Crystal record: Zr3Nb2Al3 (P63/mcm)

This crystal was derived from Ti3Nb2Al3 (P63/mcm; itself made from Hf3Nb2Ga3 by substitution) by replacing Ti by Zr.

The geometry is from PBEsol (VASP, 450 eV cutoff) under symmetry constraints. Values from the machine-learned potential PET-OMAD-S follow a separate relaxation.

Computing times, on virtual CPUs of a shared server
Method | k-points | One run
PBEsol (VASP) | 5×5×6 | 2.7 min on 2 CPUs
PET-OMAD-S | n/a | under 1 s on 1 CPU
One run is the wall time to compute the 16-atom cell from scratch, at fixed geometry with those k-points, plus any analysis of its bands, orbitals and charges, which differs between methods.

The density of states is a broadened average over interpolated bands, and can be 20% or more from the value at the Fermi level itself.

Property | PBEsol | PET-OMAD-S
Formation energy (eV/atom) | −0.373 | −0.349
Volume per atom (Å³) | 18.77 | 18.80
Bulk modulus (GPa) | n/a | 111
Density of states within 0.4 eV of E_F (states/eV per atom) | 0.78 | n/a

It has no band gap in PBEsol, and the states at the Fermi level are mainly Zr d and Nb d.

At 0 K, PET-OMAD-S finds no imaginary vibration in a supercell of 32 atoms.

The crystal is hexagonal (P63/mcm). Its primitive cell in POSCAR format:
Zr3Nb2Al3
1.0
4.0592 0 7.0307
-8.1184 0 0
0 -5.2607 0
Al Zr Nb
6 6 4
Direct
0.5965 0 0.25
0.5965 0.5965 0.75
0 0.4035 0.75
0 0.5965 0.25
0.4035 0.4035 0.25
0.4035 0 0.75
0.7575 0.7575 0.25
0.7575 0 0.75
0 0.2425 0.25
0.2425 0.2425 0.75
0.2425 0 0.25
0 0.7575 0.75
0.6667 0.3333 0
0.6667 0.3333 0.5
0.3333 0.6667 0.5
0.3333 0.6667 0